Relaxed structures: SnSi5C6

Biaxial strain was applied to SnSi5C6 in the (0001) plane. Positive strain is tensile. The atoms and the rest of the lattice relaxed, so that the only stress is the imposed one.

SnSi5C6 (P3m1), -2.4% biaxial strain in the (0001) plane, relaxed in PBE (VASP):
{"group": "P3m1", "cell": {"a": 3.1, "c": 15.764}, "sites": [["C", "1a", 0, 0, 0.4746], ["C", "1a", 0, 0, 0.7943], ["C", "1b", "1/3", "2/3", 0.1156], ["C", "1b", "1/3", "2/3", 0.6341], ["C", "1c", "2/3", "1/3", 0.2724], ["C", "1c", "2/3", "1/3", 0.9546], ["Si", "1a", 0, 0, 0.6743], ["Si", "1b", "1/3", "2/3", 0.5136], ["Si", "1b", "1/3", "2/3", 0.9952], ["Si", "1c", "2/3", "1/3", 0.1556], ["Si", "1c", "2/3", "1/3", 0.8346], ["Sn", "1a", 0, 0, 0.3347]]}

SnSi5C6 (P3m1), -1.2% biaxial strain in the (0001) plane, relaxed in PBE (VASP):
{"group": "P3m1", "cell": {"a": 3.139, "c": 15.719}, "sites": [["C", "1a", 0, 0, 0.4746], ["C", "1a", 0, 0, 0.7946], ["C", "1b", "1/3", "2/3", 0.1161], ["C", "1b", "1/3", "2/3", 0.6343], ["C", "1c", "2/3", "1/3", 0.273], ["C", "1c", "2/3", "1/3", 0.9549], ["Si", "1a", 0, 0, 0.674], ["Si", "1b", "1/3", "2/3", 0.5132], ["Si", "1b", "1/3", "2/3", 0.9951], ["Si", "1c", "2/3", "1/3", 0.1556], ["Si", "1c", "2/3", "1/3", 0.8344], ["Sn", "1a", 0, 0, 0.3341]]}

SnSi5C6 (P3m1), +1.2% biaxial strain in the (0001) plane, relaxed in PBE (VASP):
{"group": "P3m1", "cell": {"a": 3.215, "c": 15.634}, "sites": [["C", "1a", 0, 0, 0.4746], ["C", "1a", 0, 0, 0.7949], ["C", "1b", "1/3", "2/3", 0.1169], ["C", "1b", "1/3", "2/3", 0.6344], ["C", "1c", "2/3", "1/3", 0.2742], ["C", "1c", "2/3", "1/3", 0.9555], ["Si", "1a", 0, 0, 0.6734], ["Si", "1b", "1/3", "2/3", 0.5124], ["Si", "1b", "1/3", "2/3", 0.995], ["Si", "1c", "2/3", "1/3", 0.1557], ["Si", "1c", "2/3", "1/3", 0.834], ["Sn", "1a", 0, 0, 0.3328]]}

SnSi5C6 (P3m1), +2.4% biaxial strain in the (0001) plane, relaxed in PBE (VASP):
{"group": "P3m1", "cell": {"a": 3.253, "c": 15.594}, "sites": [["C", "1a", 0, 0, 0.4745], ["C", "1a", 0, 0, 0.795], ["C", "1b", "1/3", "2/3", 0.1172], ["C", "1b", "1/3", "2/3", 0.6345], ["C", "1c", "2/3", "1/3", 0.2748], ["C", "1c", "2/3", "1/3", 0.9557], ["Si", "1a", 0, 0, 0.6732], ["Si", "1b", "1/3", "2/3", 0.5121], ["Si", "1b", "1/3", "2/3", 0.995], ["Si", "1c", "2/3", "1/3", 0.1557], ["Si", "1c", "2/3", "1/3", 0.8339], ["Sn", "1a", 0, 0, 0.3322]]}

SnSi5C6 (P3m1), +2.4% biaxial strain in the (0001) plane, other dimensions held, relaxed in PBE (VASP):
{"group": "P3m1", "cell": {"a": 3.253, "c": 15.671}, "sites": [["C", "1a", 0, 0, 0.4745], ["C", "1a", 0, 0, 0.7949], ["C", "1b", "1/3", "2/3", 0.1171], ["C", "1b", "1/3", "2/3", 0.6344], ["C", "1c", "2/3", "1/3", 0.2746], ["C", "1c", "2/3", "1/3", 0.9556], ["Si", "1a", 0, 0, 0.6733], ["Si", "1b", "1/3", "2/3", 0.5122], ["Si", "1b", "1/3", "2/3", 0.995], ["Si", "1c", "2/3", "1/3", 0.1558], ["Si", "1c", "2/3", "1/3", 0.834], ["Sn", "1a", 0, 0, 0.3323]]}
